Relaxed structures: K2PtC2

Shear strain was applied to K2PtC2 between [11-20] and [1-100]. The strain is the decrease of the right angle between them, in hundredths of a radian. Indices refer to the conventional cell of the ordered crystal (P-3m1). Only the atoms relaxed in the strained cells.

K2PtC2 (P-3m1), relaxed in SCAN (VASP):
{"group": "P-3m1", "cell": {"a": 5.146, "c": 5.137}, "sites": [["C", "2c", 0, 0, 0.1235], ["K", "2d", "1/3", "2/3", 0.7778], ["Pt", "1b", 0, 0, 0.5]]}

K2PtC2 (P-3m1), +1.8% shear strain between [11-20] and [1-100], relaxed in PBE (VASP):
{"group": "P-1", "cell": {"a": 5.176, "b": 5.217, "c": 5.221, "alpha": 90.0, "beta": 90.0, "gamma": 119.22}, "sites": [["C", "2i", 0, 0.9995, 0.8777], ["K", "2i", 0.3334, 0.6653, 0.2259], ["Pt", "1b", 0, 0, 0.5]]}

K2PtC2 (P-3m1), +1.8% shear strain between [11-20] and [1-100], relaxed in SCAN (VASP):
{"group": "P-1", "cell": {"a": 5.106, "b": 5.137, "c": 5.146, "alpha": 90.0, "beta": 119.22, "gamma": 90.0}, "sites": [["C", "2i", 0, 0.8765, 0.9994], ["K", "2i", 0.3332, 0.2223, 0.6652], ["Pt", "1c", 0, 0.5, 0]]}

K2PtC2 (P-3m1), +3.6% shear strain between [11-20] and [1-100], relaxed in PBE (VASP):
{"group": "P-1", "cell": {"a": 5.135, "b": 5.217, "c": 5.221, "alpha": 90.0, "beta": 90.0, "gamma": 118.44}, "sites": [["C", "2i", 0, 0.999, 0.8777], ["K", "2i", 0.3337, 0.6642, 0.2259], ["Pt", "1b", 0, 0, 0.5]]}

K2PtC2 (P-3m1), +3.6% shear strain between [11-20] and [1-100], relaxed in SCAN (VASP):
{"group": "P-1", "cell": {"a": 5.066, "b": 5.137, "c": 5.147, "alpha": 90.0, "beta": 118.44, "gamma": 90.0}, "sites": [["C", "2i", 0.0001, 0.8765, 0.9989], ["K", "2i", 0.3333, 0.2221, 0.6635], ["Pt", "1c", 0, 0.5, 0]]}

K2PtC2 (P-3m1), +5.4% shear strain between [11-20] and [1-100], relaxed in PBE (VASP):
{"group": "P-1", "cell": {"a": 5.095, "b": 5.218, "c": 5.221, "alpha": 90.0, "beta": 90.0, "gamma": 117.66}, "sites": [["C", "2i", 0.0001, 0.9985, 0.8777], ["K", "2i", 0.3341, 0.6631, 0.2258], ["Pt", "1b", 0, 0, 0.5]]}

K2PtC2 (P-3m1), +5.4% shear strain between [11-20] and [1-100], relaxed in PBEsol (Quantum ESPRESSO):
{"group": "P-1", "cell": {"a": 4.961, "b": 5.082, "c": 5.178, "alpha": 90.0, "beta": 90.0, "gamma": 117.66}, "sites": [["C", "2i", 0.0001, 0.9983, 0.8767], ["K", "2i", 0.334, 0.6618, 0.2239], ["Pt", "1b", 0, 0, 0.5]]}

K2PtC2 (P-3m1), +5.4% shear strain between [11-20] and [1-100], relaxed in SCAN (VASP):
{"group": "P-1", "cell": {"a": 5.026, "b": 5.137, "c": 5.148, "alpha": 90.0, "beta": 117.66, "gamma": 90.0}, "sites": [["C", "2i", 0.0001, 0.8765, 0.9984], ["K", "2i", 0.3336, 0.222, 0.6618], ["Pt", "1c", 0, 0.5, 0]]}
